Relaxed structures: BaMnGe

Hydrostatic pressure was applied to BaMnGe. The atoms and the lattice relaxed at each pressure.

BaMnGe (P4/nmm), spin-polarized, relaxed in PBEsol (our DFT code):
{"group": "P4/nmm", "origin": 2, "cell": {"a": 4.005, "c": 10.127}, "sites": [["Ba", "2c", 0.25, 0.25, 0.7011], ["Ge", "2c", 0.25, 0.25, 0.1341], ["Mn", "2a", 0.25, 0.75, 0]]}

BaMnGe (P4/nmm), spin-polarized, relaxed in WC (GPAW):
{"group": "P4/nmm", "origin": 2, "cell": {"a": 4.017, "c": 10.112}, "sites": [["Ba", "2c", 0.25, 0.25, 0.6994], ["Ge", "2c", 0.25, 0.25, 0.1344], ["Mn", "2a", 0.25, 0.75, 0]]}

BaMnGe (P4/nmm), at 1 GPa, spin-polarized, relaxed in PBEsol (our DFT code):
{"group": "P4/nmm", "origin": 2, "cell": {"a": 3.972, "c": 9.92}, "sites": [["Ba", "2c", 0.25, 0.25, 0.6945], ["Ge", "2c", 0.25, 0.25, 0.1382], ["Mn", "2a", 0.25, 0.75, 0]]}

BaMnGe (P4/nmm), at 1 GPa, spin-polarized, relaxed in r2SCAN (our DFT code) (doubtful):
{"group": "P4/nmm", "origin": 2, "cell": {"a": 4.322, "c": 9.782}, "sites": [["Ba", "2c", 0.25, 0.25, 0.7017], ["Ge", "2c", 0.25, 0.25, 0.1456], ["Mn", "2a", 0.25, 0.75, 0]]}

BaMnGe (P4/nmm), at 2 GPa, spin-polarized, relaxed in PBEsol (our DFT code):
{"group": "P4/nmm", "origin": 2, "cell": {"a": 3.947, "c": 9.671}, "sites": [["Ba", "2c", 0.25, 0.25, 0.6879], ["Ge", "2c", 0.25, 0.25, 0.1428], ["Mn", "2a", 0.25, 0.75, 0]]}

BaMnGe (P4/nmm), at 2 GPa, spin-polarized, relaxed in r2SCAN (our DFT code) (doubtful):
{"group": "P4/nmm", "origin": 2, "cell": {"a": 4.29, "c": 9.515}, "sites": [["Ba", "2c", 0.25, 0.25, 0.6949], ["Ge", "2c", 0.25, 0.25, 0.1499], ["Mn", "2a", 0.25, 0.75, 0]]}

BaMnGe (P4/nmm), at 3 GPa, spin-polarized, relaxed in PBEsol (our DFT code):
{"group": "P4/nmm", "origin": 2, "cell": {"a": 4.018, "c": 8.105}, "sites": [["Ba", "2c", 0.25, 0.25, 0.6557], ["Ge", "2c", 0.25, 0.25, 0.1687], ["Mn", "2a", 0.25, 0.75, 0]]}

BaMnGe (P4/nmm), at 4 GPa, spin-polarized, relaxed in PBEsol (our DFT code):
{"group": "P4/nmm", "origin": 2, "cell": {"a": 4.006, "c": 7.924}, "sites": [["Ba", "2c", 0.25, 0.25, 0.649], ["Ge", "2c", 0.25, 0.25, 0.172], ["Mn", "2a", 0.25, 0.75, 0]]}

BaMnGe (P4/nmm), at 4 GPa, spin-polarized, relaxed in WC (GPAW):
{"group": "P4/nmm", "origin": 2, "cell": {"a": 4.036, "c": 7.939}, "sites": [["Ba", "2c", 0.25, 0.25, 0.6513], ["Ge", "2c", 0.25, 0.25, 0.1703], ["Mn", "2a", 0.25, 0.75, 0]]}
